Relaxed structures: CsNa5Bi2

Films of CsNa5Bi2 with (11-20) faces were cut to different thicknesses. Each has the bulk's composition, and bare surfaces. Indices refer to the conventional cell of the ordered crystal (P3m1). The in-plane lattice was held at the bulk's, and all atoms relaxed.

The (11-20) surface of CsNa5Bi2 (P3m1), 5.4 Å film, relaxed in PBEsol (GPAW):
16
Lattice="11.3037 0 0 0 9.4363 0 0 0 15.7233" pbc="T T F"
Cs 0.049 4.703 5.944
Na 4.448 7.313 6.239
Na 9.179 8.485 6.241
Na 5.867 1.633 6.609
Na 7.353 4.599 6.799
Na 2.361 1.606 6.967
Bi 4.007 4.34 6.974
Bi 9.095 1.922 7.073
Bi 9.095 6.64 8.65
Bi 4.007 9.058 8.749
Na 2.361 6.324 8.756
Na 7.353 9.317 8.924
Na 5.867 6.351 9.114
Na 4.448 2.594 9.484
Na 9.179 3.767 9.482
Cs 0.049 9.421 9.779

The (11-20) surface of CsNa5Bi2 (P3m1), 8.2 Å film, relaxed in PBEsol (GPAW):
24
Lattice="11.3037 0 0 0 9.4363 0 0 0 18.4466" pbc="T T F"
Cs 0.15 4.65 5.546
Na 5.975 1.834 6.025
Bi 4.078 4.477 6.514
Bi 9.11 1.764 6.554
Na 3.911 7.524 6.651
Na 8.468 8.201 6.72
Na 7.422 4.522 6.988
Na 2.577 1.871 7.255
Na 7.461 0.613 9.223
Na 5.038 3.059 9.223
Na 9.723 3.307 9.223
Na 2.562 5.307 9.223
Bi 8.945 6.329 9.223
Na 5.753 6.478 9.223
Cs 0.055 9.107 9.223
Bi 4.155 9.347 9.223
Na 2.577 1.871 11.191
Na 7.422 4.522 11.458
Na 8.468 8.201 11.726
Na 3.911 7.524 11.796
Bi 9.11 1.764 11.893
Bi 4.078 4.477 11.933
Na 5.975 1.834 12.422
Cs 0.15 4.65 12.901

The (11-20) surface of CsNa5Bi2 (P3m1), 10.9 Å film, relaxed in PBEsol (GPAW):
32
Lattice="11.3037 0 0 0 9.4363 0 0 0 21.1699" pbc="T T F"
Cs 0.056 4.791 6.101
Na 3.871 7.529 6.366
Na 8.639 8.216 6.514
Na 5.914 1.598 6.559
Bi 9.098 1.755 6.623
Na 7.39 4.463 6.669
Bi 4.077 4.517 6.758
Na 2.502 1.891 7.143
Na 5.946 6.469 8.771
Bi 4.105 9.287 8.947
Bi 9.028 6.335 8.996
Na 7.484 0.186 9.296
Na 8.942 3.196 9.346
Cs 0.027 9.357 9.291
Na 4.767 3.06 9.448
Na 2.871 5.984 9.382
Na 4.767 7.778 11.722
Na 2.871 1.266 11.788
Na 8.942 7.914 11.824
Cs 0.027 4.639 11.879
Na 7.484 4.904 11.874
Bi 9.028 1.617 12.174
Bi 4.105 4.569 12.223
Na 5.946 1.751 12.399
Na 2.502 6.609 14.027
Bi 4.077 9.236 14.412
Bi 9.098 6.473 14.547
Na 7.39 9.181 14.501
Na 5.914 6.316 14.611
Na 8.639 3.498 14.656
Na 3.871 2.811 14.804
Cs 0.056 0.073 15.069

The (11-20) surface of CsNa5Bi2 (P3m1), 13.6 Å film, relaxed in PBEsol (GPAW):
40
Lattice="11.3037 0 0 0 9.4363 0 0 0 23.8933" pbc="T T F"
Cs 0.066 4.722 5.834
Na 5.903 1.823 6.173
Bi 9.012 1.776 6.518
Na 8.682 8.192 6.481
Bi 4.039 4.502 6.58
Na 4.276 7.549 6.652
Na 7.291 4.63 6.867
Na 2.571 1.909 7.318
Na 7.495 0.225 9.086
Bi 8.992 6.365 9.066
Na 9.12 3.228 9.232
Na 2.756 5.741 9.164
Bi 4.093 9.352 9.247
Na 4.953 3.085 9.313
Cs 0.02 9.318 9.258
Na 5.864 6.505 9.527
Na 5.911 1.015 11.947
Bi 8.996 1.594 11.947
Na 2.845 1.76 11.947
Na 7.405 4.476 11.947
Bi 4.101 4.692 11.947
Cs 11.285 4.86 11.947
Na 3.657 7.771 11.947
Na 8.627 7.859 11.947
Na 5.864 6.505 14.366
Na 4.953 3.085 14.58
Cs 0.02 9.318 14.635
Bi 4.093 9.352 14.646
Na 9.12 3.228 14.661
Na 2.756 5.741 14.729
Na 7.495 0.225 14.807
Bi 8.992 6.365 14.827
Na 2.571 1.909 16.575
Na 7.291 4.63 17.027
Na 4.276 7.549 17.241
Bi 4.039 4.502 17.313
Bi 9.012 1.776 17.376
Na 8.682 8.192 17.412
Na 5.903 1.823 17.72
Cs 0.066 4.722 18.059
